Relaxed structures: InGaAl2O6

Biaxial strain was applied to InGaAl2O6 in the (0001) plane. Positive strain is tensile. The atoms and the rest of the lattice relaxed, so that the only stress is the imposed one.

InGaAl2O6 (R3), -0.8% biaxial strain in the (0001) plane, relaxed in PBE (VASP):
{"group": "R3", "cell": {"a": 5.029, "c": 13.562}, "sites": [["Al", "3a", 0, 0, 0.3481], ["Al", "3a", 0, 0, 0.8524], ["Ga", "3a", 0, 0, 0.6428], ["In", "3a", 0, 0, 0.132], ["O", "9b", 0.0358, 0.6926, 0.9228], ["O", "9b", 0.0706, 0.351, 0.4187]]}

InGaAl2O6 (R3), +0.8% biaxial strain in the (0001) plane, relaxed in PBE (VASP):
{"group": "R3", "cell": {"a": 5.11, "c": 13.425}, "sites": [["Al", "3a", 0, 0, 0.1471], ["Al", "3a", 0, 0, 0.6508], ["Ga", "3a", 0, 0, 0.358], ["In", "3a", 0, 0, 0.869], ["O", "9b", 0.0103, 0.6409, 0.4104], ["O", "9b", 0.0188, 0.403, 0.9146]]}

InGaAl2O6 (R3), +1.6% biaxial strain in the (0001) plane, relaxed in PBE (VASP):
{"group": "R3", "cell": {"a": 5.15, "c": 13.36}, "sites": [["Al", "3a", 0, 0, 0.3497], ["Al", "3a", 0, 0, 0.8531], ["Ga", "3a", 0, 0, 0.6417], ["In", "3a", 0, 0, 0.1305], ["O", "9b", 0.036, 0.6923, 0.9229], ["O", "9b", 0.0692, 0.3526, 0.4188]]}

InGaAl2O6 (R3), +1.6% biaxial strain in the (0001) plane, other dimensions held, relaxed in PBE (VASP):
{"group": "R3", "cell": {"a": 5.15, "c": 13.492}, "sites": [["Al", "3a", 0, 0, 0.3496], ["Al", "3a", 0, 0, 0.8531], ["Ga", "3a", 0, 0, 0.6424], ["In", "3a", 0, 0, 0.1315], ["O", "9b", 0.0357, 0.6919, 0.9227], ["O", "9b", 0.0688, 0.3526, 0.4185]]}
